Crystal record: YPdAs (Pnma)

The starting structure is a calculated one from the Alexandria database (agm002199110).

Structure relaxed by r2SCAN in our DFT code. Relaxed separately: PBEsol (our DFT code) and the machine-learned potential PET-OMAD-S.

Computing times, on virtual CPUs of a shared AMD EPYC server
Method | k-points | One run
r2SCAN (our DFT code) | 4×7×4 | 96 s on 2 CPUs
r2SCAN (VASP) | 4×7×4 | not given
PBEsol (our DFT code) | 4×7×4 | 85 s on 1 CPU
r2SCAN+D3(BJ)-ATM (our DFT code) | 4×7×4 | 61 s on 1 CPU
TASK (VASP) | 4×7×4 | not given
HSE06 (VASP) | 2×4×2 | not given
PET-OMAD-S | n/a | under 1 s on 1 CPU
One run is the wall time to compute the 12-atom cell from scratch, at fixed geometry with those k-points, plus any analysis of its bands, orbitals and charges, which differs between methods. Semilocal runs correct the energies, forces and stresses of HSE06 (VASP) for a coarse k-mesh, and a single run's time leaves them out.

Property | r2SCAN | PBEsol | PET-OMAD-S
Formation energy (eV/atom) | −1.327 | −1.251 | −1.233
Volume per atom (Å³) | 19.23 | 18.59 | 18.67
Bulk modulus (GPa) | n/a | 122 | 110
Shear modulus (GPa) | n/a | 61 | 54
Debye temperature from elasticity (K) | n/a | 346 | 325
Highest TO phonon at Γ (cm⁻¹) | n/a | 225 | 219

It has no band gap in r2SCAN. It has none in HSE06 either.

At 0 K, PBEsol finds no imaginary vibration at the zone centre.

The crystal is orthorhombic (Pnma). Its primitive cell in POSCAR format:
YPdAs
1.0
7.0665 0 0
0 4.1239 0
0 0 7.9187
As Y Pd
4 4 4
Direct
0.7489 0.25 0.3801
0.2511 0.75 0.6199
0.7511 0.75 0.8801
0.2489 0.25 0.1199
0.5307 0.25 0.6922
0.4693 0.75 0.3078
0.9693 0.75 0.1922
0.0307 0.25 0.8078
0.6443 0.25 0.0629
0.3557 0.75 0.9371
0.8557 0.75 0.5629
0.1443 0.25 0.4371